Relaxed structures: HgIn2S4

One point defect at a time was put into HgIn2S4: In vacancy; S interstitial. The perfect cell has 28 atoms. Its lattice was held, and the atoms relaxed.

HgIn2S4 (I41/amd), relaxed in r2SCAN:
{"group": "I4_1/amd", "origin": 2, "cell": {"a": 7.737, "c": 10.942}, "sites": [["Hg", "4a", 0, 0.25, 0.875], ["In", "8d", 0, 0, 0.5], ["S", "16h", 0, 0.0202, 0.2601]]}

HgIn2S4 (I41/amd), relaxed in r2SCAN+D3(BJ)-ATM:
{"group": "I4_1/amd", "origin": 2, "cell": {"a": 7.709, "c": 10.903}, "sites": [["Hg", "4a", 0, 0.25, 0.875], ["In", "8d", 0, 0, 0.5], ["S", "16h", 0, 0.0198, 0.26]]}

A neutral In vacancy in HgIn2S4 (I41/amd), 28-atom cell, spin-polarized, relaxed in r2SCAN:
{"group": "P2/m", "cell": {"a": 7.737, "b": 7.737, "c": 10.942, "beta": 90.0}, "sites": [["Hg", "2m", 0.2644, 0, 0.8699], ["Hg", "2n", 0.2424, 0.5, 0.6233], ["In", "1b", 0, 0.5, 0], ["In", "1c", 0, 0, 0.5], ["In", "1e", 0.5, 0.5, 0], ["In", "4o", 0.2574, 0.2463, 0.2519], ["S", "2m", 0.0219, 0, 0.2582], ["S", "2m", 0.4843, 0, 0.2729], ["S", "2n", 0.0259, 0.5, 0.2387], ["S", "2n", 0.4853, 0.5, 0.2409], ["S", "4o", 0.2425, 0.2328, 0.4914], ["S", "4o", 0.2511, 0.2684, 0.0104]]}

A neutral In vacancy in HgIn2S4 (I41/amd), 28-atom cell, spin-polarized, relaxed in PBEsol (doubtful):
{"group": "P2/m", "cell": {"a": 7.689, "b": 7.689, "c": 10.874, "beta": 90.0}, "sites": [["Hg", "2m", 0.2572, 0, 0.872], ["Hg", "2n", 0.2246, 0.5, 0.6058], ["In", "1b", 0, 0.5, 0], ["In", "1c", 0, 0, 0.5], ["In", "1e", 0.5, 0.5, 0], ["In", "4o", 0.2644, 0.2488, 0.2569], ["S", "2m", 0.0259, 0, 0.2575], ["S", "2m", 0.4925, 0, 0.271], ["S", "2n", 0.0283, 0.5, 0.2422], ["S", "2n", 0.4938, 0.5, 0.2432], ["S", "4o", 0.2503, 0.268, 0.0123], ["S", "4o", 0.2588, 0.2213, 0.4961]]}

A neutral In vacancy in HgIn2S4 (I41/amd), 28-atom cell, spin-polarized, relaxed in r2SCAN+D3(BJ)-ATM:
{"group": "P2/m", "cell": {"a": 7.709, "b": 7.709, "c": 10.903, "beta": 90.0}, "sites": [["Hg", "2m", 0.2622, 0, 0.87], ["Hg", "2n", 0.2401, 0.5, 0.6206], ["In", "1b", 0, 0.5, 0], ["In", "1c", 0, 0, 0.5], ["In", "1e", 0.5, 0.5, 0], ["In", "4o", 0.2593, 0.2469, 0.2531], ["S", "2m", 0.0234, 0, 0.2582], ["S", "2m", 0.4872, 0, 0.2735], ["S", "2n", 0.0265, 0.5, 0.2397], ["S", "2n", 0.4873, 0.5, 0.2412], ["S", "4o", 0.2469, 0.2301, 0.4927], ["S", "4o", 0.2509, 0.268, 0.0108]]}

A neutral S interstitial in HgIn2S4 (I41/amd), 28-atom cell, spin-polarized, relaxed in r2SCAN:
29
Lattice="0 -5.4709 -5.4709 0 -5.4709 5.4709 -10.9418 0 0" pbc="T T T"
S -1.166 -4.36 -4.307
In -9.536 -4.189 -4.168
S -3.997 -6.844 -4.047
Hg -8.248 -8.107 -2.606
Hg -2.384 -3.274 -2.453
S -1.356 -6.943 -1.655
In -4.032 -6.753 -1.451
S -9.536 -4.02 -1.544
S -4.027 -9.331 -1.436
In -6.943 -4.025 -1.378
S -6.682 -6.657 -1.232
S -4.273 -4.2 -1.154
Hg -5.533 -10.883 -0.039
Hg -0.062 -5.468 0.006
S -3.124 -7.138 0.909
S -6.912 -4.092 1.22
S -9.634 -1.315 1.201
In -7.009 -6.741 1.336
In -1.293 -1.473 1.256
S -9.558 -6.991 1.426
S -1.602 -4.027 1.412
S -6.961 -9.398 1.477
In -4.324 -3.934 1.458
S -4.584 -6.412 2.105
S -7.078 -6.886 4.023
In -1.413 -4.07 4.011
In -9.64 -6.869 4.056
S -1.284 -6.755 4.148
S -9.734 -4.232 4.157

A neutral S interstitial in HgIn2S4 (I41/amd), 28-atom cell, spin-polarized, relaxed in PBEsol:
29
Lattice="0 -5.4368 -5.4371 0 -5.4368 5.4371 -10.8743 0 0" pbc="T T T"
S -1.173 -4.349 -4.271
In -9.486 -4.16 -4.138
S -3.969 -6.806 -4.033
Hg -8.198 -8.071 -2.595
Hg -2.358 -3.244 -2.433
S -1.356 -6.9 -1.629
In -4.02 -6.69 -1.458
S -9.477 -3.983 -1.529
S -4.018 -9.269 -1.404
In -6.894 -3.988 -1.378
S -6.647 -6.61 -1.245
S -4.248 -4.157 -1.142
Hg -5.503 -10.825 -0.022
Hg -0.048 -5.426 -0.011
S -3.067 -7.071 0.887
S -6.871 -4.073 1.213
S -9.567 -1.311 1.197
In -6.962 -6.701 1.308
In -1.28 -1.491 1.251
S -9.506 -6.942 1.411
S -1.606 -4.03 1.404
S -6.92 -9.337 1.458
In -4.304 -3.921 1.463
S -4.537 -6.409 2.123
In -9.576 -6.811 4.024
S -7.016 -6.828 3.985
In -1.42 -4.046 3.995
S -1.278 -6.714 4.123
S -9.681 -4.195 4.135

A neutral S interstitial in HgIn2S4 (I41/amd), 28-atom cell, spin-polarized, relaxed in r2SCAN+D3(BJ)-ATM:
29
Lattice="0 -5.4513 -5.4513 0 -5.4513 5.4513 -10.9026 0 0" pbc="T T T"
S -1.163 -4.344 -4.294
In -9.498 -4.183 -4.159
S -3.984 -6.817 -4.031
Hg -8.218 -8.072 -2.587
Hg -2.376 -3.273 -2.445
S -1.343 -6.912 -1.651
S -9.506 -4.012 -1.541
S -4.017 -9.29 -1.421
In -4.01 -6.718 -1.441
In -6.92 -4.009 -1.372
S -6.654 -6.632 -1.229
S -4.263 -4.175 -1.144
Hg -5.511 -10.85 -0.041
Hg -0.06 -5.443 0.015
S -3.09 -7.096 0.907
S -6.894 -4.08 1.22
In -1.292 -1.469 1.244
S -9.598 -1.32 1.191
In -6.979 -6.721 1.331
S -9.525 -6.972 1.412
S -1.603 -4.012 1.405
S -6.932 -9.368 1.47
In -4.316 -3.923 1.464
S -4.56 -6.402 2.111
S -7.055 -6.858 4.009
In -9.613 -6.848 4.031
In -1.412 -4.05 3.996
S -1.288 -6.729 4.123
S -9.7 -4.219 4.134
